Relaxed structures: Mg2AgZn

In Mg2AgZn, every Mg atom was replaced by Cu, Cd or In. Each began in the structure of Mg2AgZn, and the atoms and the lattice relaxed within its symmetry.

In2AgZn (Fm-3m), held on the lattice of Mg2AgZn, relaxed in PBE:
{"group": "Fm-3m", "cell": {"a": 6.639}, "sites": [["Ag", "4b", 0, 0, 0.5], ["In", "8c", 0.25, 0.25, 0.25], ["Zn", "4a", 0, 0, 0]]}
